Relaxed structures: Mn3Fe3Si2

In Mn3Fe3Si2, one Si atom in 8 (next to 6 Fe and 2 Mn) was replaced by Al or Sb. All runs used one cell of 32 atoms, in which the atoms and the lattice relaxed.

Mn3Fe3Si2 (R3m), spin-polarized, relaxed in PBE (doubtful):
{"group": "R3m", "cell": {"a": 3.958, "c": 19.45}, "sites": [["Fe", "3a", 0, 0, 0.3757], ["Fe", "3a", 0, 0, 0.6253], ["Fe", "3a", 0, 0, 0.749], ["Mn", "3a", 0, 0, 0.1247], ["Mn", "3a", 0, 0, 0.2497], ["Mn", "3a", 0, 0, 0.8752], ["Si", "3a", 0, 0, 0.5008], ["Si", "3a", 0, 0, 0.9996]]}

Al substituting for Si (next to 6 Fe and 2 Mn) in Mn3Fe3Si2 (R3m), 1 in 8, spin-polarized, relaxed in PBE (doubtful):
{"group": "R3m", "cell": {"a": 7.939, "c": 19.509}, "sites": [["Al", "3a", 0, 0, 0], ["Fe", "3a", 0, 0, 0.3764], ["Fe", "3a", 0, 0, 0.6249], ["Fe", "3a", 0, 0, 0.7489], ["Fe", "9b", 0.0019, 0.5009, 0.7482], ["Fe", "9b", 0.0061, 0.5031, 0.3768], ["Fe", "9b", 0.1696, 0.3392, 0.958], ["Mn", "3a", 0, 0, 0.1271], ["Mn", "3a", 0, 0, 0.2499], ["Mn", "3a", 0, 0, 0.8728], ["Mn", "9b", 0.0014, 0.5007, 0.1248], ["Mn", "9b", 0.1673, 0.3345, 0.5836], ["Mn", "9b", 0.1675, 0.3349, 0.2081], ["Si", "3a", 0, 0, 0.5009], ["Si", "9b", 0.0002, 0.5001, 0.9993], ["Si", "9b", 0.1669, 0.3339, 0.8343]]}

Sb substituting for Si (next to 6 Fe and 2 Mn) in Mn3Fe3Si2 (R3m), 1 in 8, spin-polarized, relaxed in PBE (doubtful):
{"group": "R3m", "cell": {"a": 7.993, "c": 19.642}, "sites": [["Fe", "3a", 0, 0, 0.3764], ["Fe", "3a", 0, 0, 0.6246], ["Fe", "3a", 0, 0, 0.7487], ["Fe", "9b", 0.0111, 0.5055, 0.3778], ["Fe", "9b", 0.1688, 0.3376, 0.0827], ["Fe", "9b", 0.1724, 0.3448, 0.9568], ["Mn", "3a", 0, 0, 0.1295], ["Mn", "3a", 0, 0, 0.25], ["Mn", "3a", 0, 0, 0.8706], ["Mn", "9b", 0.0014, 0.5007, 0.1254], ["Mn", "9b", 0.0039, 0.5019, 0.249], ["Mn", "9b", 0.1676, 0.3352, 0.2081], ["Sb", "3a", 0, 0, 0.9996], ["Si", "3a", 0, 0, 0.5009], ["Si", "9b", 0.1668, 0.3336, 0.3328], ["Si", "9b", 0.167, 0.334, 0.8341]]}
